Relaxed structures: Sr2Au3Ga4Sb

In Sr2Au3Ga4Sb, one Ga atom in 12 (site 2 of 3) was replaced by Li, Al or Si. All runs used one cell of 30 atoms, in which the atoms and the lattice relaxed.

Sr2Au3Ga4Sb (C222), relaxed in MS0 (VASP) (doubtful: the k-mesh, or the interpolation on it, may be too coarse):
{"group": "C222", "cell": {"a": 6.276, "b": 6.408, "c": 10.94}, "sites": [["Au", "2a", 0, 0, 0], ["Au", "4k", 0.25, 0.25, 0.3786], ["Ga", "2c", 0, 0.5, 0.5], ["Ga", "2d", 0, 0, 0.5], ["Ga", "4k", 0.25, 0.25, 0.1489], ["Sb", "2b", 0, 0.5, 0], ["Sr", "4k", 0.25, 0.25, 0.7414]]}

Sr2Au3Ga4Sb (C222), relaxed in HSE06 (our DFT code) (doubtful: the k-mesh, or the interpolation on it, may be too coarse):
{"group": "C222", "cell": {"a": 6.34, "b": 6.383, "c": 11.128}, "sites": [["Au", "2a", 0, 0, 0], ["Au", "4k", 0.25, 0.25, 0.3756], ["Ga", "2c", 0, 0.5, 0.5], ["Ga", "2d", 0, 0, 0.5], ["Ga", "4k", 0.25, 0.25, 0.1476], ["Sb", "2b", 0, 0.5, 0], ["Sr", "4k", 0.25, 0.25, 0.7417]]}

Li substituting for Ga (site 2 of 3) in Sr2Au3Ga4Sb (C222), 1 in 12, relaxed in PBEsol (our DFT code) (doubtful: the k-mesh, or the interpolation on it, may be too coarse):
{"group": "C222", "cell": {"a": 6.306, "b": 19.005, "c": 10.944}, "sites": [["Au", "2a", 0, 0, 0], ["Au", "4g", 0, 0.3347, 0], ["Au", "4k", 0.25, 0.25, 0.6272], ["Au", "8l", 0.2421, 0.4143, 0.3791], ["Ga", "2c", 0, 0.5, 0.5], ["Ga", "4h", 0, 0.1653, 0.5], ["Ga", "4h", 0, 0.3282, 0.5], ["Ga", "4k", 0.25, 0.25, 0.8561], ["Ga", "8l", 0.2484, 0.0816, 0.1502], ["Li", "2d", 0, 0, 0.5], ["Sb", "2b", 0, 0.5, 0], ["Sb", "4g", 0, 0.1643, 0], ["Sr", "4k", 0.25, 0.25, 0.2542], ["Sr", "8l", 0.2491, 0.4157, 0.7394]]}

Li substituting for Ga (site 2 of 3) in Sr2Au3Ga4Sb (C222), 1 in 12, relaxed in r2SCAN (our DFT code) (doubtful: the k-mesh, or the interpolation on it, may be too coarse):
{"group": "C222", "cell": {"a": 6.381, "b": 19.296, "c": 10.906}, "sites": [["Au", "2a", 0, 0, 0], ["Au", "4g", 0, 0.3349, 0], ["Au", "4k", 0.25, 0.25, 0.627], ["Au", "8l", 0.2411, 0.4138, 0.3809], ["Ga", "2c", 0, 0.5, 0.5], ["Ga", "4h", 0, 0.1654, 0.5], ["Ga", "4h", 0, 0.3269, 0.5], ["Ga", "4k", 0.25, 0.25, 0.858], ["Ga", "8l", 0.2481, 0.0812, 0.1499], ["Li", "2d", 0, 0, 0.5], ["Sb", "2b", 0, 0.5, 0], ["Sb", "4g", 0, 0.1637, 0], ["Sr", "4k", 0.25, 0.25, 0.2534], ["Sr", "8l", 0.2483, 0.4153, 0.7387]]}

Li substituting for Ga (site 2 of 3) in Sr2Au3Ga4Sb (C222), 1 in 12, relaxed in HSE06 (our DFT code) (doubtful: the k-mesh, or the interpolation on it, may be too coarse):
{"group": "C222", "cell": {"a": 6.373, "b": 19.217, "c": 11.076}, "sites": [["Au", "2a", 0, 0, 0], ["Au", "4g", 0, 0.3351, 0], ["Au", "4k", 0.25, 0.25, 0.6295], ["Au", "8l", 0.2419, 0.4138, 0.3795], ["Ga", "2c", 0, 0.5, 0.5], ["Ga", "4h", 0, 0.1662, 0.5], ["Ga", "4h", 0, 0.3266, 0.5], ["Ga", "4k", 0.25, 0.25, 0.8576], ["Ga", "8l", 0.2476, 0.0812, 0.1503], ["Li", "2d", 0, 0, 0.5], ["Sb", "2b", 0, 0.5, 0], ["Sb", "4g", 0, 0.164, 0], ["Sr", "4k", 0.25, 0.25, 0.2531], ["Sr", "8l", 0.248, 0.4152, 0.7385]]}

Al substituting for Ga (site 2 of 3) in Sr2Au3Ga4Sb (C222), 1 in 12, relaxed in PBEsol (our DFT code) (doubtful: the k-mesh, or the interpolation on it, may be too coarse):
{"group": "C222", "cell": {"a": 6.272, "b": 18.946, "c": 10.985}, "sites": [["Al", "2d", 0, 0, 0.5], ["Au", "2a", 0, 0, 0], ["Au", "4g", 0, 0.3328, 0], ["Au", "4k", 0.25, 0.25, 0.6209], ["Au", "8l", 0.2474, 0.0819, 0.3764], ["Ga", "2c", 0, 0.5, 0.5], ["Ga", "4h", 0, 0.1652, 0.5], ["Ga", "4h", 0, 0.3347, 0.5], ["Ga", "4k", 0.25, 0.25, 0.8498], ["Ga", "8l", 0.2492, 0.0836, 0.148], ["Sb", "2b", 0, 0.5, 0], ["Sb", "4g", 0, 0.1675, 0], ["Sr", "4k", 0.25, 0.25, 0.2598], ["Sr", "8l", 0.248, 0.4163, 0.7439]]}

Al substituting for Ga (site 2 of 3) in Sr2Au3Ga4Sb (C222), 1 in 12, relaxed in r2SCAN (our DFT code) (doubtful: the k-mesh, or the interpolation on it, may be too coarse):
{"group": "C222", "cell": {"a": 6.334, "b": 19.133, "c": 11.016}, "sites": [["Al", "2d", 0, 0, 0.5], ["Au", "2a", 0, 0, 0], ["Au", "4g", 0, 0.3327, 0], ["Au", "4k", 0.25, 0.25, 0.6199], ["Au", "8l", 0.2471, 0.0817, 0.3769], ["Ga", "2c", 0, 0.5, 0.5], ["Ga", "4h", 0, 0.1648, 0.5], ["Ga", "4h", 0, 0.3349, 0.5], ["Ga", "4k", 0.25, 0.25, 0.8502], ["Ga", "8l", 0.2493, 0.0837, 0.1474], ["Sb", "2b", 0, 0.5, 0], ["Sb", "4g", 0, 0.1675, 0], ["Sr", "4k", 0.25, 0.25, 0.2602], ["Sr", "8l", 0.2478, 0.4163, 0.7439]]}

Al substituting for Ga (site 2 of 3) in Sr2Au3Ga4Sb (C222), 1 in 12, relaxed in HSE06 (our DFT code) (doubtful: the k-mesh, or the interpolation on it, may be too coarse):
{"group": "C222", "cell": {"a": 6.332, "b": 19.104, "c": 11.133}, "sites": [["Al", "2d", 0, 0, 0.5], ["Au", "2a", 0, 0, 0], ["Au", "4g", 0, 0.3328, 0], ["Au", "4k", 0.25, 0.25, 0.6218], ["Au", "8l", 0.2467, 0.0817, 0.3758], ["Ga", "2c", 0, 0.5, 0.5], ["Ga", "4h", 0, 0.1651, 0.5], ["Ga", "4h", 0, 0.3347, 0.5], ["Ga", "4k", 0.25, 0.25, 0.8506], ["Ga", "8l", 0.2496, 0.0836, 0.1477], ["Sb", "2b", 0, 0.5, 0], ["Sb", "4g", 0, 0.1672, 0], ["Sr", "4k", 0.25, 0.25, 0.2598], ["Sr", "8l", 0.2481, 0.4164, 0.7436]]}

Si substituting for Ga (site 2 of 3) in Sr2Au3Ga4Sb (C222), 1 in 12, relaxed in PBEsol (our DFT code) (doubtful: the k-mesh, or the interpolation on it, may be too coarse):
{"group": "C222", "cell": {"a": 6.291, "b": 18.959, "c": 10.903}, "sites": [["Au", "2a", 0, 0, 0], ["Au", "4g", 0, 0.3336, 0], ["Au", "4k", 0.25, 0.25, 0.6232], ["Au", "8l", 0.2413, 0.0809, 0.3799], ["Ga", "2c", 0, 0.5, 0.5], ["Ga", "4h", 0, 0.1683, 0.5], ["Ga", "4h", 0, 0.3349, 0.5], ["Ga", "4k", 0.25, 0.25, 0.8525], ["Ga", "8l", 0.2498, 0.4166, 0.1495], ["Sb", "2b", 0, 0.5, 0], ["Sb", "4g", 0, 0.1661, 0], ["Si", "2d", 0, 0, 0.5], ["Sr", "4k", 0.25, 0.25, 0.2585], ["Sr", "8l", 0.2492, 0.4167, 0.7403]]}

Si substituting for Ga (site 2 of 3) in Sr2Au3Ga4Sb (C222), 1 in 12, relaxed in r2SCAN (our DFT code) (doubtful: the k-mesh, or the interpolation on it, may be too coarse):
{"group": "C222", "cell": {"a": 6.358, "b": 19.134, "c": 10.935}, "sites": [["Au", "2a", 0, 0, 0], ["Au", "4g", 0, 0.3336, 0], ["Au", "4k", 0.25, 0.25, 0.6225], ["Au", "8l", 0.2416, 0.0809, 0.3806], ["Ga", "2c", 0, 0.5, 0.5], ["Ga", "4h", 0, 0.1684, 0.5], ["Ga", "4h", 0, 0.335, 0.5], ["Ga", "4k", 0.25, 0.25, 0.8528], ["Ga", "8l", 0.25, 0.0834, 0.1489], ["Sb", "2b", 0, 0.5, 0], ["Sb", "4g", 0, 0.1662, 0], ["Si", "2d", 0, 0, 0.5], ["Sr", "4k", 0.25, 0.25, 0.2588], ["Sr", "8l", 0.2495, 0.4168, 0.7401]]}

Si substituting for Ga (site 2 of 3) in Sr2Au3Ga4Sb (C222), 1 in 12, relaxed in HSE06 (our DFT code) (doubtful: the k-mesh, or the interpolation on it, may be too coarse):
{"group": "C222", "cell": {"a": 6.354, "b": 19.101, "c": 11.048}, "sites": [["Au", "2a", 0, 0, 0], ["Au", "4g", 0, 0.3336, 0], ["Au", "4k", 0.25, 0.25, 0.6237], ["Au", "8l", 0.241, 0.0807, 0.3791], ["Ga", "2c", 0, 0.5, 0.5], ["Ga", "4h", 0, 0.1683, 0.5], ["Ga", "4h", 0, 0.3352, 0.5], ["Ga", "4k", 0.25, 0.25, 0.8524], ["Ga", "8l", 0.2499, 0.4165, 0.149], ["Sb", "2b", 0, 0.5, 0], ["Sb", "4g", 0, 0.1663, 0], ["Si", "2d", 0, 0, 0.5], ["Sr", "4k", 0.25, 0.25, 0.2587], ["Sr", "8l", 0.2499, 0.4169, 0.7398]]}
